Relaxed structures: LaSc2NO2

In LaSc2NO2, every O atom was replaced by C, S or Se. Each began in the structure of LaSc2NO2, and the atoms and the lattice relaxed within its symmetry.

LaSc2NO2 (P-3m1), relaxed in WC (Quantum ESPRESSO):
{"group": "P-3m1", "cell": {"a": 3.225, "c": 8.41}, "sites": [["La", "1a", 0, 0, 0], ["N", "1b", 0, 0, 0.5], ["O", "2d", "1/3", "2/3", 0.787], ["Sc", "2d", "1/3", "2/3", 0.3502]]}

LaSc2NO2 (P-3m1), relaxed in mBEEF (VASP):
{"group": "P-3m1", "cell": {"a": 3.25, "c": 8.546}, "sites": [["La", "1a", 0, 0, 0], ["N", "1b", 0, 0, 0.5], ["O", "2d", "1/3", "2/3", 0.783], ["Sc", "2d", "1/3", "2/3", 0.3502]]}

LaSc2NO2 (P-3m1), relaxed in HSE06 (our DFT code):
{"group": "P-3m1", "cell": {"a": 3.228, "c": 8.51}, "sites": [["La", "1a", 0, 0, 0], ["N", "1b", 0, 0, 0.5], ["O", "2d", "1/3", "2/3", 0.7829], ["Sc", "2d", "1/3", "2/3", 0.3507]]}

LaSc2NO2 (P-3m1), relaxed in HISS (our DFT code):
{"group": "P-3m1", "cell": {"a": 3.225, "c": 8.514}, "sites": [["La", "1a", 0, 0, 0], ["N", "1b", 0, 0, 0.5], ["O", "2d", "1/3", "2/3", 0.7807], ["Sc", "2d", "1/3", "2/3", 0.3507]]}

LaSc2NC2 (P-3m1), relaxed in mBEEF (VASP):
{"group": "P-3m1", "cell": {"a": 3.404, "c": 8.695}, "sites": [["C", "2d", "1/3", "2/3", 0.8033], ["La", "1a", 0, 0, 0], ["N", "1b", 0, 0, 0.5], ["Sc", "2d", "1/3", "2/3", 0.3552]]}

LaSc2NC2 (P-3m1), relaxed in HSE06 (our DFT code):
{"group": "P-3m1", "cell": {"a": 3.379, "c": 8.779}, "sites": [["C", "2d", "1/3", "2/3", 0.8013], ["La", "1a", 0, 0, 0], ["N", "1b", 0, 0, 0.5], ["Sc", "2d", "1/3", "2/3", 0.3577]]}

LaSc2NC2 (P-3m1), relaxed in HISS (our DFT code):
{"group": "P-3m1", "cell": {"a": 3.355, "c": 8.924}, "sites": [["C", "2d", "1/3", "2/3", 0.8011], ["La", "1a", 0, 0, 0], ["N", "1b", 0, 0, 0.5], ["Sc", "2d", "1/3", "2/3", 0.3595]]}

LaSc2NS2 (P-3m1), relaxed in PBEsol (our DFT code):
{"group": "P-3m1", "cell": {"a": 3.484, "c": 9.622}, "sites": [["La", "1a", 0, 0, 0], ["N", "1b", 0, 0, 0.5], ["S", "2d", "1/3", "2/3", 0.7868], ["Sc", "2d", "1/3", "2/3", 0.3769]]}

LaSc2NS2 (P-3m1), relaxed in mBEEF (VASP):
{"group": "P-3m1", "cell": {"a": 3.529, "c": 9.773}, "sites": [["La", "1a", 0, 0, 0], ["N", "1b", 0, 0, 0.5], ["S", "2d", "1/3", "2/3", 0.7858], ["Sc", "2d", "1/3", "2/3", 0.3769]]}

LaSc2NS2 (P-3m1), relaxed in HSE06 (our DFT code):
{"group": "P-3m1", "cell": {"a": 3.512, "c": 9.714}, "sites": [["La", "1a", 0, 0, 0], ["N", "1b", 0, 0, 0.5], ["S", "2d", "1/3", "2/3", 0.785], ["Sc", "2d", "1/3", "2/3", 0.3763]]}

LaSc2NS2 (P-3m1), relaxed in HISS (our DFT code):
{"group": "P-3m1", "cell": {"a": 3.507, "c": 9.732}, "sites": [["La", "1a", 0, 0, 0], ["N", "1b", 0, 0, 0.5], ["S", "2d", "1/3", "2/3", 0.7838], ["Sc", "2d", "1/3", "2/3", 0.3762]]}

LaSc2NSe2 (P-3m1), relaxed in PBEsol (our DFT code):
{"group": "P-3m1", "cell": {"a": 3.547, "c": 10.12}, "sites": [["La", "1a", 0, 0, 0], ["N", "1b", 0, 0, 0.5], ["Sc", "2d", "1/3", "2/3", 0.3852], ["Se", "2d", "1/3", "2/3", 0.7844]]}

LaSc2NSe2 (P-3m1), relaxed in WC (Quantum ESPRESSO):
{"group": "P-3m1", "cell": {"a": 3.554, "c": 10.141}, "sites": [["La", "1a", 0, 0, 0], ["N", "1b", 0, 0, 0.5], ["Sc", "2d", "1/3", "2/3", 0.3853], ["Se", "2d", "1/3", "2/3", 0.784]]}

LaSc2NSe2 (P-3m1), relaxed in mBEEF (VASP):
{"group": "P-3m1", "cell": {"a": 3.598, "c": 10.243}, "sites": [["La", "1a", 0, 0, 0], ["N", "1b", 0, 0, 0.5], ["Sc", "2d", "1/3", "2/3", 0.3849], ["Se", "2d", "1/3", "2/3", 0.7833]]}

LaSc2NSe2 (P-3m1), relaxed in HSE06 (our DFT code):
{"group": "P-3m1", "cell": {"a": 3.581, "c": 10.204}, "sites": [["La", "1a", 0, 0, 0], ["N", "1b", 0, 0, 0.5], ["Sc", "2d", "1/3", "2/3", 0.3844], ["Se", "2d", "1/3", "2/3", 0.7829]]}

LaSc2NSe2 (P-3m1), relaxed in HISS (our DFT code):
{"group": "P-3m1", "cell": {"a": 3.578, "c": 10.209}, "sites": [["La", "1a", 0, 0, 0], ["N", "1b", 0, 0, 0.5], ["Sc", "2d", "1/3", "2/3", 0.3841], ["Se", "2d", "1/3", "2/3", 0.7817]]}

LaSc2NC2 (P-3m1), held on the lattice of LaSc2NO2, relaxed in r2SCAN (our DFT code):
{"group": "P-3m1", "cell": {"a": 3.238, "c": 8.526}, "sites": [["C", "2d", "1/3", "2/3", 0.7981], ["La", "1a", 0, 0, 0], ["N", "1b", 0, 0, 0.5], ["Sc", "2d", "1/3", "2/3", 0.3573]]}

LaSc2NC2 (P-3m1), held on the lattice of LaSc2NO2, relaxed in PBEsol (our DFT code):
{"group": "P-3m1", "cell": {"a": 3.218, "c": 8.394}, "sites": [["C", "2d", "1/3", "2/3", 0.7978], ["La", "1a", 0, 0, 0], ["N", "1b", 0, 0, 0.5], ["Sc", "2d", "1/3", "2/3", 0.3572]]}

LaSc2NC2 (P-3m1), held on the lattice of LaSc2NO2, relaxed in mBEEF (VASP):
{"group": "P-3m1", "cell": {"a": 3.25, "c": 8.544}, "sites": [["C", "2d", "1/3", "2/3", 0.8016], ["La", "1a", 0, 0, 0], ["N", "1b", 0, 0, 0.5], ["Sc", "2d", "1/3", "2/3", 0.3555]]}

LaSc2NC2 (P-3m1), held on the lattice of LaSc2NO2, relaxed in HSE06 (our DFT code):
{"group": "P-3m1", "cell": {"a": 3.228, "c": 8.51}, "sites": [["C", "2d", "1/3", "2/3", 0.7991], ["La", "1a", 0, 0, 0], ["N", "1b", 0, 0, 0.5], ["Sc", "2d", "1/3", "2/3", 0.3579]]}

LaSc2NC2 (P-3m1), held on the lattice of LaSc2NO2, relaxed in HISS (our DFT code):
{"group": "P-3m1", "cell": {"a": 3.225, "c": 8.515}, "sites": [["C", "2d", "1/3", "2/3", 0.7991], ["La", "1a", 0, 0, 0], ["N", "1b", 0, 0, 0.5], ["Sc", "2d", "1/3", "2/3", 0.3587]]}
